Relaxed structures: Sn2SSe

Sheets with different numbers of (001) layers were taken from layered Sn2SSe, stacked as in the bulk. Indices refer to the conventional cell of the ordered crystal (Pmc21). Each sheet stands free in vacuum, and its atoms and in-plane lattice relaxed.

A sheet of Sn2SSe (Pmc21), 1 layer, relaxed in rev-vdW-DF2 (VASP):
4
Lattice="4.3287 0 0 0 4.1582 0 0 0 15.9789" pbc="T T F"
Sn 1.592 0 6.559
S 3.379 2.079 6.85
Se 1.232 0 9.255
Sn 3.584 2.079 9.433
